Relaxed structures from a DFT study of B on O's site in SiO2 (P3221)

They can include metastable forms and reference structures, such as a clean host or a free molecule. Learned potentials proposed many of the starting structures, and made any amorphous part.

A periodic cell (1 B, 107 O and 54 Si atoms, charge +3), relaxed in r2SCAN:
162
Lattice="7.3794 -4.2605 -10.8317 0 8.521 -10.8317 7.3794 4.2605 10.8317" pbc="T T T"
O 8.723 5.412 -17.417
O 5.84 3.754 -17.133
Si 6.285 2.399 -16.37
Si 8.714 6.404 -16.158
Si 3.8 6.465 -16.043
O 7.717 2.693 -15.677
O 5.289 6.587 -15.461
O 7.751 5.886 -14.976
Si 8.657 2.112 -14.5
Si 11.227 6.108 -14.47
Si 6.317 6.148 -14.288
O 8.048 0.701 -14.007
O 10.671 4.743 -13.811
O 5.845 4.792 -13.546
O 11.342 7.207 -13.302
O 8.698 3.115 -13.224
O 6.368 7.358 -13.221
Si 7.314 -0.062 -12.809
Si 9.684 4.256 -12.622
Si 4.782 4.175 -12.504
O 6.327 0.974 -11.997
O 8.783 5.467 -12.043
O 3.863 5.317 -11.868
O 8.394 -0.569 -11.736
O 3.216 7.848 -11.457
O 13.125 7.965 -11.496
O 10.539 3.659 -11.383
O 8.225 7.968 -11.431
O 5.576 3.417 -11.259
Si 6.334 2.076 -10.86
Si 8.655 -1.822 -10.757
Si 3.792 6.512 -10.777
Si 8.752 6.555 -10.841
O 5.271 6.767 -10.188
O 10.222 6.753 -10.234
O 7.652 2.267 -10.018
O 10.181 1.691 -9.664
O 7.745 6.055 -9.675
O 12.716 6.06 -9.7
O 7.518 -1.74 -9.573
O 5.229 1.419 -9.608
O 2.832 6.019 -9.574
Si 5.956 -1.654 -9.191
Si 3.723 2.101 -9.073
Si 11.311 6.53 -9.072
Si 1.332 6.275 -9.032
Si 6.299 6.33 -9.024
Si 8.85 2.166 -8.926
B 5.06 0.195 -8.839
O 3.186 9.15 -8.424
O 8.281 9.16 -8.379
O 3.732 0.526 -8.316
O 5.805 4.949 -8.31
O 11.506 7.943 -8.325
O 8.974 3.564 -8.169
O 5.635 -2.7 -8.02
O 3.909 3.208 -7.989
O 10.861 5.396 -8.032
O 6.335 7.475 -7.893
O 8.422 1.059 -7.806
O 1.353 7.364 -7.838
Si 4.806 4.358 -7.213
Si 9.806 4.545 -7.19
Si 2.289 8.53 -7.234
Si 7.263 8.618 -7.241
Si 12.232 8.868 -7.247
O 11.25 1.225 -6.72
O 6.369 9.844 -6.707
O 6.061 0.96 -6.604
O 13.757 5.435 -6.587
Si 7.682 0.675 -6.47
O 3.836 5.416 -6.534
O 8.728 5.499 -6.474
O 11.099 9.574 -6.332
O 0.891 3.65 -6.158
O 5.637 3.546 -6.061
O 10.593 3.682 -6.072
O 3.268 7.948 -6.086
O 3.426 -0.648 -5.972
O 8.107 8.021 -6.007
O 8.122 -0.68 -5.838
Si 1.396 2.274 -5.522
Si 11.184 2.295 -5.519
Si 5.939 2.125 -5.428
Si 3.776 6.588 -5.397
Si 8.668 6.667 -5.355
O 7.656 1.916 -5.168
O 10.194 -1.873 -4.763
O 2.796 2.515 -4.756
O 12.609 2.495 -4.818
O 5.252 6.796 -4.789
O 10.143 6.959 -4.776
O 10.136 1.674 -4.426
O 12.614 6.23 -4.377
O 5.29 10.155 -4.326
O 2.764 6.117 -4.236
O 7.714 6.131 -4.169
O 5.154 1.704 -4.12
O 10.148 10.469 -4.024
Si 8.711 1.894 -3.755
Si 13.664 1.897 -3.749
Si 11.167 6.356 -3.686
Si 6.221 6.311 -3.588
Si 3.659 2.024 -3.481
Si 8.62 10.61 -3.525
O 13.148 0.52 -3.094
O 10.605 4.933 -3.148
O 5.707 4.89 -3.012
O 8.142 9.16 -3.007
O 8.187 0.633 -2.949
O 8.589 3.257 -2.93
O 3.008 0.732 -2.806
O 13.822 2.988 -2.563
O 3.814 3.18 -2.393
O 11.25 7.33 -2.398
O 6.246 7.4 -2.394
O 8.57 11.697 -2.324
Si 9.568 4.282 -2.105
Si 12.216 -0.089 -1.919
Si 7.26 0.014 -1.755
Si 4.793 4.318 -1.805
Si 7.233 8.542 -1.825
Si 2.149 0.013 -1.621
O 11.141 1.025 -1.44
O 8.673 5.376 -1.324
O 6.323 1.182 -1.169
O 3.88 5.487 -1.192
O 6.351 9.716 -1.184
O 10.406 3.492 -0.972
O 1.236 1.073 -0.799
O 5.735 3.691 -0.654
O 8.216 7.891 -0.698
Si 11.019 2.155 -0.319
Si 8.61 6.451 -0.127
Si 6.21 2.297 0.003
Si 3.784 6.546 0.012
Si 6.317 10.846 -0.037
O 12.501 2.47 0.262
O 10.12 6.531 0.566
O 7.784 11.088 0.594
O 7.658 2.538 0.679
O 2.722 2.62 0.736
O 5.224 6.796 0.682
O 10.135 1.718 0.951
O 5.178 1.778 1.125
O 7.677 5.993 1.093
Si 8.748 1.981 1.719
Si 3.75 2.023 1.829
Si 6.242 6.244 1.805
O 5.777 4.831 2.433
O 8.152 9.13 2.358
O 9.036 3.142 2.841
O 3.872 3.094 3.03
O 6.344 7.34 2.99
Si 4.807 4.269 3.602
Si 7.261 8.538 3.567
Si 9.888 4.16 3.687
O 9.104 5.494 4.067
O 5.677 3.722 4.853
Si 6.255 2.312 5.398
O 7.712 2.577 6.056
O 7.698 5.901 6.328

A periodic cell (1 B, 47 O and 24 Si atoms, charge -2, atomic moments summing to 0.4 μB), relaxed in r2SCAN:
72
Lattice="-4.9196 -8.521 0 -9.8392 0 0 0 0 -10.8317" pbc="T T T"
Si -3.658 -6.247 -10.765
Si -1.244 -2.032 -10.804
O -7.057 -6.181 -10.312
O -9.651 -1.669 -10.155
O -12.055 -5.97 -10.092
O -4.648 -1.822 -10.14
O -9.577 -6.784 -9.779
O -7.17 -2.377 -9.775
O -4.691 -6.836 -9.683
O -2.236 -2.677 -9.701
Si -6.208 -6.699 -8.973
Si -10.974 -6.513 -9.029
Si -3.687 -2.473 -8.993
Si -8.586 -2.165 -9.047
O -6.717 -8.263 -8.66
O -9.099 -3.565 -8.457
O -11.488 -7.906 -8.397
O -4.281 -3.856 -8.43
O -10.822 -5.419 -7.864
O -8.457 -1.082 -7.85
O -3.547 -1.426 -7.775
B -6.55 -5.705 -7.37
Si -2.642 -0.155 -7.328
Si -12.447 -8.439 -7.208
Si -9.928 -4.233 -7.234
Si -5.24 -4.34 -7.134
O -8.535 -7.566 -6.693
O -5.915 -2.903 -6.666
O -13.356 -7.251 -6.619
O -10.91 -3.118 -6.599
O -8.96 -4.756 -6.089
O -1.626 -0.626 -6.132
O -4.11 -4.736 -5.958
O -6.622 -0.494 -6.002
Si -8.032 -6.14 -5.924
Si -3.563 -6.153 -5.409
Si -10.962 -1.989 -5.45
Si -6.018 -1.886 -5.449
O -11.916 -5.955 -4.839
O -9.503 -1.739 -4.8
O -4.57 -1.709 -4.774
O -9.361 -6.681 -4.553
O -7.013 -6.007 -4.624
O -2.114 -2.479 -4.265
O -7.01 -2.435 -4.292
O -4.509 -6.755 -4.224
Si -10.728 -6.447 -3.827
Si -5.979 -6.548 -3.57
Si -3.581 -2.256 -3.635
Si -8.45 -2.139 -3.64
O -11.318 -7.763 -3.02
O -6.45 -7.951 -2.892
O -4.093 -3.627 -2.948
O -8.91 -3.46 -2.867
O -10.738 -5.305 -2.635
O -8.35 -0.933 -2.572
O -3.531 -1.133 -2.484
O -5.898 -5.45 -2.376
Si -12.292 -8.359 -1.893
Si -7.529 -8.514 -1.829
Si -5.025 -4.25 -1.775
Si -9.905 -4.2 -1.844
O -8.513 -7.356 -1.292
O -13.251 -7.275 -1.171
O -10.897 -3.113 -1.167
O -5.991 -3.093 -1.19
O -9.022 -4.858 -0.657
O -6.479 -0.553 -0.734
O -4.125 -4.827 -0.566
O -1.817 -0.668 -0.599
Si -8.53 -6.283 -0.077
Si -6.073 -1.952 -0.043

A periodic cell (1 B, 47 O and 24 Si atoms, charge +2, atomic moments summing to 0.5 μB), relaxed in r2SCAN:
72
Lattice="-4.9196 -8.521 0 -9.8392 0 0 0 0 -10.8317" pbc="T T T"
Si -1.234 -2.115 -10.589
O -7.19 -6.427 -10.422
O -4.693 -1.672 -10.176
O -4.724 -7.158 -9.982
O -12.225 -5.959 -9.965
Si -6.246 -7.584 -9.853
O -9.718 -6.855 -9.854
O -7.225 -2.234 -9.931
O -2.417 -2.811 -9.785
O -9.825 -1.877 -9.606
Si -3.836 -2.462 -9.056
Si -11.057 -6.542 -9.029
Si -8.412 -2.164 -8.9
O -4.596 -3.777 -8.506
O -6.63 -8.17 -8.442
O -11.48 -7.886 -8.276
O -8.539 -3.737 -8.252
O -10.708 -5.381 -7.933
O -3.503 -1.462 -7.831
B -7.416 -4.68 -7.624
O -8.216 -1.234 -7.623
Si -9.754 -4.356 -7.224
Si -5.54 -4.077 -7.19
Si -2.601 -0.281 -7.241
Si -12.351 -8.452 -7.038
O -8.467 -7.677 -6.565
O -13.428 -7.364 -6.57
O -8.425 -5.081 -6.469
O -10.538 -3.273 -6.411
O -5.645 -2.649 -6.445
O -4.765 -5.09 -6.186
O -1.581 -0.803 -6.119
O -6.463 -0.308 -5.802
Si -8.471 -6.486 -5.5
Si -3.873 -6.219 -5.47
Si -10.833 -2.069 -5.337
Si -5.86 -1.685 -5.194
O -12.312 -5.672 -4.859
O -9.827 -6.288 -4.72
O -9.428 -1.662 -4.692
O -7.203 -6.436 -4.566
O -4.45 -1.476 -4.412
O -4.663 -6.849 -4.205
O -2.054 -2.607 -4.248
O -6.921 -2.347 -4.17
Si -11.173 -6.172 -3.826
Si -6.054 -6.64 -3.452
Si -3.45 -2.346 -3.475
Si -8.383 -2.115 -3.545
O -11.463 -7.625 -3.175
O -4.106 -3.727 -2.965
O -8.886 -3.506 -2.906
O -6.362 -7.995 -2.606
O -10.956 -5.098 -2.627
O -6.071 -5.377 -2.45
O -8.349 -0.95 -2.435
O -3.142 -1.478 -2.125
Si -12.302 -8.274 -1.957
Si -9.928 -4.125 -1.858
Si -5.132 -4.226 -1.806
Si -2.553 -0.089 -1.643
O -8.637 -7.551 -1.327
O -13.202 -7.098 -1.333
O -6.003 -2.968 -1.283
O -10.696 -2.901 -1.091
O -6.407 -0.374 -0.817
O -9.111 -4.955 -0.73
O -4.343 -4.842 -0.523
Si -8.711 -6.401 -0.178
Si -6.072 -1.808 -0.162
O -1.687 -0.453 -0.148
Si -3.694 -6.229 -0.026

A periodic cell (1 B, 107 O and 54 Si atoms, charge +2, atomic moments summing to 0.5 μB), relaxed in r2SCAN:
162
Lattice="7.3794 -4.2605 -10.8317 0 8.521 -10.8317 7.3794 4.2605 10.8317" pbc="T T T"
O 8.775 5.415 -17.407
O 5.81 3.517 -16.942
Si 3.924 6.298 -16.35
Si 6.308 2.161 -16.214
O 7.763 2.392 -15.58
O 5.276 6.559 -15.578
O 7.73 5.972 -15.033
Si 11.037 6.254 -14.471
Si 8.744 1.95 -14.375
Si 6.296 6.21 -14.367
O 10.491 4.91 -13.779
O 8.266 0.553 -13.718
O 5.789 4.844 -13.702
O 6.294 7.419 -13.297
O 8.689 3.089 -13.23
O 11.361 7.283 -13.225
Si 7.234 -0.012 -12.609
Si 4.76 4.27 -12.607
Si 9.589 4.262 -12.599
O 6.337 1.188 -12.006
O 3.816 5.449 -12.031
O 8.64 5.421 -11.996
O 8.139 7.946 -11.469
O 3.274 7.959 -11.479
O 8.023 -0.712 -11.381
O 10.495 3.647 -11.402
O 5.632 3.666 -11.399
O 13.08 8.099 -11.201
Si 11.006 2.248 -10.763
Si 6.266 2.303 -10.84
Si 8.626 6.542 -10.835
Si 3.748 6.552 -10.844
O 7.688 2.57 -10.154
O 10.106 6.736 -10.206
O 5.192 6.752 -10.171
O 7.665 -3.003 -10.015
O 12.501 5.868 -9.799
O 5.263 1.789 -9.675
O 2.699 6.041 -9.723
O 10.018 1.623 -9.635
O 7.658 6.054 -9.645
Si 11.057 6.085 -9.076
Si 8.566 1.891 -8.966
Si 6.201 6.275 -9.006
Si 3.904 2.083 -8.917
Si 1.31 6.235 -8.942
O 13.107 8.728 -8.565
O 10.504 4.704 -8.48
O 7.809 0.544 -8.438
O 5.695 4.891 -8.35
O 3.252 9.048 -8.349
O 8.219 9.121 -8.322
O 3.71 0.546 -8.198
O 11.224 7.111 -7.834
O 6.275 7.392 -7.845
O 8.734 2.939 -7.741
O 3.979 3.092 -7.676
O 1.42 7.292 -7.734
B 4.882 -0.437 -7.575
Si 12.213 8.251 -7.291
Si 6.841 0.165 -7.159
Si 9.663 4.142 -7.204
Si 7.249 8.487 -7.186
Si 4.82 4.367 -7.102
Si 2.33 8.494 -7.14
O 11.332 9.459 -6.679
O 8.762 5.317 -6.557
O 3.814 5.498 -6.555
O 6.337 9.656 -6.57
O 11.126 1.078 -6.545
O 13.74 5.276 -6.514
O 3.809 -0.78 -6.409
O 6.572 1.58 -6.443
O 7.748 -0.772 -6.161
O 0.893 3.495 -6.145
O 10.69 3.613 -6.068
O 8.188 7.835 -6.049
O 5.764 3.954 -5.859
O 3.251 7.965 -5.925
Si 8.585 -1.967 -5.447
Si 11.152 2.22 -5.401
Si 8.716 6.45 -5.402
Si 1.436 2.228 -5.34
Si 3.8 6.573 -5.332
Si 6.382 2.601 -5.237
O 12.642 2.352 -4.79
O 10.192 6.697 -4.789
O 10.021 -1.608 -4.735
O 2.851 2.579 -4.675
O 5.276 6.798 -4.724
O 10.036 10.414 -4.579
O 7.794 2.864 -4.52
O 5.064 10.193 -4.345
O 10.172 1.801 -4.183
O 5.364 1.944 -4.172
O 7.73 6.009 -4.198
O 12.659 6.001 -4.213
O 2.847 6.028 -4.146
Si 8.7 10.548 -3.668
Si 13.666 1.981 -3.61
Si 11.189 6.245 -3.602
Si 6.279 6.303 -3.556
Si 3.895 2.07 -3.544
Si 8.755 2.097 -3.473
O 3.46 0.589 -3.056
O 8.137 0.691 -2.976
O 10.686 4.867 -2.92
O 5.732 4.958 -2.855
O 8.365 9.146 -2.942
O 13.215 0.617 -2.83
O 13.67 3.157 -2.506
O 11.22 7.4 -2.466
O 8.907 11.666 -2.532
O 6.401 7.468 -2.426
O 3.887 3.124 -2.33
O 8.906 3.069 -2.19
Si 2.467 0.032 -1.912
Si 12.122 0.034 -1.825
Si 7.211 0.059 -1.807
Si 7.374 8.577 -1.795
Si 4.777 4.323 -1.716
Si 9.804 4.307 -1.698
O 1.551 1.263 -1.42
O 11.063 1.115 -1.299
O 6.291 1.211 -1.151
O 6.477 9.842 -1.242
O 3.773 5.435 -1.13
O 8.893 5.474 -1.075
O 8.22 7.958 -0.551
O 5.702 3.717 -0.534
O 10.781 3.705 -0.533
Si 1.307 2.157 -0.1
Si 11.095 2.199 -0.083
Si 6.188 2.295 0.048
Si 8.67 6.543 0.108
Si 6.231 10.729 0.064
O 12.628 2.098 0.44
O 2.642 2.424 0.736
O 7.633 2.514 0.746
O 5.077 6.776 0.728
O 7.587 11.084 0.829
Si 13.515 0.846 0.876
O 10.047 6.677 0.965
O 10.115 1.697 1.084
O 7.561 5.99 1.13
O 5.156 1.745 1.159
Si 3.712 1.934 1.845
Si 8.696 1.95 1.802
Si 6.119 6.217 1.82
O 8.163 9.075 2.431
O 5.62 4.827 2.459
O 8.947 3.109 2.941
O 3.771 3.044 3.016
O 6.277 7.309 2.999
Si 4.693 4.211 3.632
Si 9.878 4.181 3.624
Si 7.267 8.417 3.612
O 9.073 5.258 4.431
O 5.657 3.621 4.789
Si 6.139 2.224 5.424
O 7.532 2.501 6.178
O 7.748 5.982 6.586

A periodic cell (48 O and 24 Si atoms), relaxed in HSE06:
72
Lattice="-4.9196 -8.521 0 -9.8392 0 0 0 0 -10.8317" pbc="T T T"
O -12.003 -6.024 -10.184
O -7.083 -6.024 -10.184
O -9.543 -1.763 -10.184
O -4.623 -1.763 -10.184
O -9.543 -6.76 -9.675
O -4.623 -6.76 -9.675
O -7.083 -2.499 -9.674
O -2.163 -2.499 -9.674
Si -10.995 -6.519 -9.027
Si -6.076 -6.518 -9.026
Si -8.536 -2.258 -9.026
Si -3.616 -2.258 -9.026
O -11.513 -7.897 -8.378
O -6.593 -7.897 -8.378
O -9.053 -3.636 -8.378
O -4.133 -3.636 -8.378
O -10.921 -5.398 -7.869
O -6.001 -5.398 -7.869
O -8.461 -1.138 -7.869
O -3.541 -1.138 -7.869
Si -9.986 -4.26 -7.221
Si -5.067 -4.26 -7.221
Si -7.527 0 -7.221
Si -2.607 0 -7.221
O -13.38 -7.381 -6.575
O -8.461 -7.381 -6.575
O -10.921 -3.121 -6.575
O -6.001 -3.121 -6.575
O -9.056 -4.885 -6.062
O -4.136 -4.885 -6.062
O -6.596 -0.624 -6.062
O -1.677 -0.624 -6.062
Si -8.536 -6.263 -5.416
Si -3.617 -6.263 -5.416
Si -6.076 -2.003 -5.416
Si -1.157 -2.003 -5.416
O -12.003 -6.024 -4.768
O -7.083 -6.024 -4.768
O -9.543 -1.763 -4.768
O -4.623 -1.763 -4.768
O -9.543 -6.759 -4.259
O -4.623 -6.759 -4.259
O -7.083 -2.499 -4.259
O -2.163 -2.499 -4.259
Si -10.995 -6.518 -3.611
Si -6.076 -6.518 -3.611
Si -8.536 -2.258 -3.611
Si -3.616 -2.258 -3.611
O -11.513 -7.897 -2.962
O -6.593 -7.897 -2.962
O -9.053 -3.636 -2.962
O -4.133 -3.636 -2.962
O -10.921 -5.398 -2.454
O -6.001 -5.398 -2.454
O -8.461 -1.138 -2.454
O -3.541 -1.138 -2.454
Si -9.986 -4.26 -1.805
Si -5.067 -4.26 -1.805
Si -7.526 0 -1.805
Si -2.607 0 -1.805
O -13.38 -7.381 -1.159
O -8.461 -7.381 -1.159
O -10.921 -3.121 -1.159
O -6.001 -3.121 -1.159
O -9.056 -4.885 -0.646
O -4.136 -4.885 -0.646
O -6.596 -0.624 -0.646
O -1.677 -0.624 -0.646
Si -8.536 -6.263 0
Si -3.617 -6.263 0
Si -6.076 -2.003 0
Si -1.157 -2.003 0

A periodic cell (1 B, 47 O and 24 Si atoms, charge +3), relaxed in HSE06:
72
Lattice="-4.9196 -8.521 0 -9.8392 0 0 0 0 -10.8317" pbc="T T T"
Si -8.594 -6.304 -10.778
Si -3.792 -6.262 -10.813
Si -1.347 -1.867 -10.783
O -12.2 -6.168 -10.085
O -7.557 -2.882 -10.016
B -8.156 -4.215 -9.907
O -2.497 -2.571 -9.943
O -5.061 -1.852 -9.882
O -9.687 -6.929 -9.844
O -7.422 -5.471 -9.762
O -9.916 -1.542 -9.806
O -4.962 -6.614 -9.736
Si -11.105 -6.703 -9.063
Si -3.766 -2.289 -9.001
Si -8.766 -2.18 -8.96
Si -6.042 -6.16 -8.652
O -9.035 -3.834 -8.678
O -11.477 -8.099 -8.396
O -4.125 -3.688 -8.309
O -6.813 -7.453 -8.12
O -3.421 -1.1 -7.984
O -10.882 -5.57 -7.938
O -8.263 -1.365 -7.741
Si -9.922 -4.508 -7.27
Si -5.043 -4.45 -7.227
Si -7.335 -0.157 -7.113
Si -2.579 -0.036 -7.125
O -10.677 -3.237 -6.692
O -6.046 -3.393 -6.536
O -13.139 -7.538 -6.439
O -8.84 -5.14 -6.3
O -1.417 -0.757 -6.271
O -8.51 -7.747 -6.182
O -4.069 -5.103 -6.133
O -6.355 -0.814 -6.057
Si -10.785 -2.095 -5.508
Si -5.916 -2.217 -5.41
Si -13.276 -6.355 -5.345
Si -8.432 -6.388 -5.325
O -6.918 -6.091 -4.861
O -9.31 -1.963 -4.885
O -4.405 -2.017 -4.915
O -11.873 -5.959 -4.638
O -1.942 -2.484 -4.299
O -4.445 -6.822 -4.194
O -6.864 -2.567 -4.157
O -9.411 -6.543 -4.059
Si -5.919 -6.5 -3.655
Si -3.417 -2.246 -3.672
Si -8.348 -2.262 -3.629
Si -10.885 -6.392 -3.43
O -6.435 -7.857 -2.97
O -3.87 -3.567 -2.873
O -8.806 -3.584 -2.791
O -11.405 -7.726 -2.692
O -5.878 -5.308 -2.571
O -8.409 -1.012 -2.624
O -3.463 -1.002 -2.61
O -10.746 -5.288 -2.219
Si -7.457 -8.42 -1.897
Si -4.939 -4.213 -1.874
Si -12.526 -8.44 -1.78
Si -9.87 -4.062 -1.722
O -5.959 -3.093 -1.264
O -8.239 -7.117 -1.23
O -13.564 -7.402 -1.118
O -10.699 -2.878 -1.093
O -4.149 -4.839 -0.62
O -1.806 -0.487 -0.59
O -6.877 -0.694 -0.527
O -8.978 -4.674 -0.285
Si -6.22 -2.069 -0.095

A periodic cell (1 B, 47 O and 24 Si atoms, charge +2, net moment 1 μB), relaxed in HSE06:
72
Lattice="-4.9196 -8.521 0 -9.8392 0 0 0 0 -10.8317" pbc="T T T"
Si -13.373 -6.124 -10.707
Si -10.957 -2.253 -10.727
O -6.985 -6.268 -10.568
O -4.548 -1.793 -10.22
O -11.904 -5.987 -10.079
O -9.49 -2.134 -10
O -9.416 -6.798 -9.823
O -6.869 -2.916 -9.647
O -2.161 -2.728 -9.594
O -4.621 -5.984 -9.503
Si -6.195 -6.016 -9.202
Si -10.775 -6.456 -9.052
Si -8.32 -2.28 -8.988
Si -3.479 -2.007 -9.024
B -6.849 -4.074 -8.659
O -3.134 -0.585 -8.397
O -11.192 -7.752 -8.204
O -8.252 -3.772 -8.15
O -10.495 -5.212 -8.055
O -6.54 -7.004 -8
O -8.061 -1.081 -8.035
O -4.15 -2.964 -7.918
Si -7.349 -8.209 -7.272
Si -12.26 -8.399 -7.202
Si -9.598 -4.311 -7.125
Si -5.231 -3.839 -7.145
O -13.396 -7.359 -6.796
O -10.318 -2.94 -6.776
O -4.512 -5.026 -6.389
O -1.428 -0.576 -6.391
O -8.476 -7.558 -6.341
O -6.198 -3.017 -6.181
O -8.96 -5.038 -5.887
O -6.633 -0.472 -5.9
Si -3.94 -6.335 -5.617
Si -10.804 -1.895 -5.61
Si -8.776 -6.494 -5.178
Si -6.123 -1.781 -5.123
O -5.094 -6.934 -4.696
O -12.496 -6.049 -4.694
O -2.157 -2.534 -4.726
O -9.523 -1.562 -4.702
O -4.601 -1.591 -4.658
O -10.082 -6.968 -4.399
O -7.57 -6.286 -4.168
O -7.088 -2.161 -3.903
Si -3.464 -2.344 -3.789
Si -11.411 -6.55 -3.603
Si -6.168 -6.715 -3.533
Si -8.643 -2.119 -3.47
O -4.061 -3.754 -3.277
O -9.158 -3.585 -3.068
O -6.317 -8.119 -2.769
O -11.903 -7.805 -2.706
O -11.083 -5.334 -2.616
O -5.752 -5.571 -2.493
O -3.152 -1.507 -2.457
O -8.76 -1.145 -2.183
Si -4.816 -4.378 -2.001
Si -10.006 -4.364 -1.946
Si -2.41 -0.284 -1.736
Si -7.762 -0.065 -1.532
O -8.469 -7.763 -1.262
O -5.761 -3.282 -1.24
O -10.838 -3.323 -1.055
O -8.975 -5.162 -1.002
O -3.763 -4.923 -0.914
O -13.502 -7.565 -0.594
O -6.755 -0.905 -0.533
O -1.579 -0.822 -0.453
Si -8.498 -6.502 -0.275
Si -5.894 -2.176 -0.12

A periodic cell (1 B, 47 O and 24 Si atoms, charge +1), relaxed in HSE06:
72
Lattice="-4.9196 -8.521 0 -9.8392 0 0 0 0 -10.8317" pbc="T T T"
Si -8.394 -6.352 -10.7
O -11.923 -6.133 -10.283
O -4.478 -1.478 -10.335
O -9.275 -1.892 -10.215
O -7.006 -6.009 -9.928
O -4.525 -6.824 -9.671
O -2.011 -2.388 -9.72
O -9.476 -6.747 -9.573
O -6.747 -2.553 -9.382
Si -3.478 -2.046 -9.183
Si -10.962 -6.484 -9.038
Si -5.91 -6.628 -8.866
Si -8.401 -2.267 -8.935
O -4.268 -3.378 -8.706
O -6.431 -8.063 -8.341
O -11.468 -7.81 -8.271
O -8.888 -3.642 -8.288
O -10.963 -5.255 -7.99
Si -5.734 -3.411 -8.029
O -3.495 -1.071 -7.912
O -8.324 -1.125 -7.834
B -5.512 -5.286 -7.424
Si -7.468 -8.508 -7.191
Si -10.008 -4.208 -7.24
Si -12.438 -8.421 -7.148
O -5.955 -2.452 -6.792
O -8.348 -7.272 -6.652
O -10.933 -3.03 -6.664
O -13.557 -7.402 -6.638
O -4.76 -5.186 -6.304
O -9.165 -4.865 -6.046
O -1.757 -0.616 -5.943
O -6.703 -0.302 -5.813
Si -3.894 -6.331 -5.459
Si -8.66 -6.261 -5.429
Si -1.228 -2.033 -5.394
Si -6.101 -1.727 -5.356
O -12.307 -5.97 -4.772
O -9.629 -1.844 -4.713
O -7.306 -5.955 -4.622
O -4.678 -1.61 -4.631
O -9.807 -6.848 -4.474
O -7.118 -2.513 -4.386
O -4.837 -6.803 -4.262
O -2.275 -2.616 -4.314
Si -11.188 -6.532 -3.707
Si -8.543 -2.353 -3.641
Si -3.663 -2.288 -3.566
Si -6.25 -6.518 -3.55
O -11.616 -7.917 -2.983
O -6.753 -7.927 -2.991
O -8.96 -3.765 -2.995
O -4.28 -3.672 -3.012
O -10.908 -5.448 -2.54
O -8.451 -1.264 -2.455
O -6.071 -5.456 -2.345
O -3.453 -1.302 -2.304
Si -9.877 -4.423 -1.839
Si -5.076 -4.329 -1.775
Si -7.589 -0.071 -1.822
Si -2.503 -0.13 -1.73
O -13.447 -7.466 -1.182
O -10.746 -3.289 -1.093
O -5.943 -3.188 -1.009
O -8.268 -7.598 -0.875
O -1.337 -0.725 -0.786
O -8.914 -5.089 -0.726
O -4.062 -4.946 -0.689
O -6.706 -0.706 -0.597
Si -13.411 -6.334 -0.036
Si -10.758 -2.079 -0.047
Si -5.923 -1.956 -0.001

A periodic cell (1 B, 47 O and 24 Si atoms, net moment 1 μB), relaxed in HSE06:
72
Lattice="-4.9196 -8.521 0 -9.8392 0 0 0 0 -10.8317" pbc="T T T"
Si -10.982 -1.982 -10.811
Si -6.098 -1.993 -10.819
O -7.114 -6.191 -10.298
O -12.093 -6.002 -10.164
O -4.625 -1.796 -10.206
O -9.548 -1.743 -10.12
O -4.678 -6.947 -9.767
O -9.622 -6.8 -9.755
O -2.174 -2.521 -9.695
O -7.081 -2.447 -9.623
Si -6.152 -6.756 -9.119
Si -11.04 -6.506 -9.054
Si -3.63 -2.306 -9.044
Si -8.529 -2.207 -8.964
O -6.624 -8.172 -8.488
O -11.549 -7.864 -8.36
O -4.124 -3.688 -8.387
O -8.999 -3.607 -8.323
O -10.893 -5.376 -7.918
O -3.61 -1.233 -7.839
O -8.462 -1.098 -7.79
B -6.29 -5.44 -7.716
Si -12.482 -8.431 -7.175
Si -9.965 -4.272 -7.217
Si -2.64 -0.103 -7.248
Si -5.03 -4.116 -7.103
O -8.464 -7.438 -6.633
O -13.433 -7.262 -6.591
O -10.915 -3.157 -6.555
O -5.818 -2.819 -6.564
O -9.054 -4.932 -6.065
O -1.714 -0.672 -6.057
O -6.642 -0.44 -5.955
O -4.09 -4.757 -5.94
Si -8.516 -6.323 -5.463
Si -3.599 -6.187 -5.378
Si -1.189 -2.042 -5.399
Si -6.053 -1.81 -5.346
O -7.046 -6.111 -4.838
O -11.961 -6.021 -4.769
O -9.59 -1.768 -4.735
O -4.641 -1.581 -4.615
O -9.505 -6.788 -4.277
O -2.218 -2.559 -4.271
O -7.093 -2.446 -4.29
O -4.59 -6.713 -4.217
Si -10.949 -6.521 -3.618
Si -6.073 -6.528 -3.618
Si -3.63 -2.26 -3.559
Si -8.535 -2.237 -3.611
O -11.456 -7.902 -2.965
O -6.562 -7.91 -2.95
O -9.006 -3.627 -2.955
O -4.204 -3.632 -2.945
O -10.883 -5.381 -2.475
O -6.087 -5.376 -2.489
O -8.45 -1.113 -2.461
O -3.451 -1.218 -2.355
Si -12.419 -8.505 -1.822
Si -5.149 -4.263 -1.797
Si -9.961 -4.24 -1.811
Si -2.575 -0.007 -1.787
O -8.53 -7.419 -1.247
O -13.349 -7.338 -1.237
O -10.871 -3.08 -1.163
O -6.08 -3.123 -1.141
O -9.055 -4.895 -0.65
O -4.253 -4.917 -0.625
O -6.603 -0.608 -0.635
O -1.644 -0.579 -0.597
Si -8.595 -6.322 -0.069
Si -3.68 -6.296 -0.02
